Computed properties of Cd2HgS2Se (I-4m2)

Cd2HgS2Se was modelled from Cd2ZnS2Se (I-4m2; itself made from CdS by substitution) by replacing Zn by Hg.

The geometry is from PBEsol (VASP, 450 eV cutoff) under symmetry constraints. Single-point runs followed with the hybrid PBE0@PBE (GPAW).

Computing times, on virtual CPUs of a shared Intel Xeon server
Method | k-points | One run
PBEsol (VASP) | 7×7×7 | not given
GLLB-SC (GPAW) | 7×7×7 | 8.8 min on 2 CPUs
PBE0@PBE (GPAW) | 4×4×4 | 20 min on 2 CPUs
One run is the wall time to compute the 6-atom cell from scratch, at fixed geometry with those k-points, plus any analysis of its bands, orbitals and charges, which differs between methods.

Spin-orbit coupling is left out of the properties listed below, though the crystal holds Hg. The formation energy's elemental references include the S8 molecule. For the thermal conductivity, force constants were fitted to randomly displaced supercells, with k-meshes of their own, for the phonons' Boltzmann equation with three-phonon, four-phonon and isotope scattering. The crystal is perfect, ordered and at its 0 K volume, and conduction by electrons is left out. With PBEsol, half of 51 measured crystals came within a fifth and nine in ten within a factor of 1.7, not counting the softest and most anharmonic, for which no value is given. Heat that tunnels between modes is added, by Wigner's formula. A random alloy can conduct several times less than an ordered one. A learned potential lacks long-range dipole forces, and is typically 10 to 25% from DFT.

The crystal is tetragonal (I-4m2). Its primitive cell in extended XYZ format, in Å:
6
Lattice="0 -4.2047 0 -4.2047 0 0 2.1023 -2.1023 -8.8765" pbc="T T T"
S 0 -2.102 -1.452
S 0 -2.102 -7.425
Hg 0 0 0
Se -2.102 -4.205 -4.438
Cd 0 -4.205 -6.008
Cd -2.102 -2.102 -2.868

Property | PBEsol | PBE0@PBE
Band gap (eV) | 0.27 | 1.83
Formation energy (eV/atom) | −0.446 | n/a
Volume per atom (Å³) | 26.16 | n/a
Mean lattice thermal conductivity at 300 K (W/(m K)) | 2.00 | n/a

The PBEsol gap is so narrow that the bands may be crossed or inverted. The machine-learned potential PET-MAD-S 1.6 disagrees on the mean lattice thermal conductivity at 300 K, giving 1.20 W/(m K).

At 0 K, PBEsol finds no imaginary vibration at the zone centre.